Relaxed structures: Mo2VReS8

In Mo2VReS8, every Re atom was replaced by Sn or W. Each began in the structure of Mo2VReS8, and the atoms and the lattice relaxed within its symmetry.

Mo2VWS8 (P-6m2), spin-polarized, relaxed in PBE+D3(BJ):
{"group": "P-6m2", "cell": {"a": 3.148, "c": 23.918}, "sites": [["Mo", "2h", "1/3", "2/3", 0.2527], ["S", "2h", "1/3", "2/3", 0.0659], ["S", "2h", "1/3", "2/3", 0.4382], ["S", "2i", "2/3", "1/3", 0.1873], ["S", "2i", "2/3", "1/3", 0.3182], ["V", "1f", "2/3", "1/3", 0.5], ["W", "1e", "2/3", "1/3", 0]]}
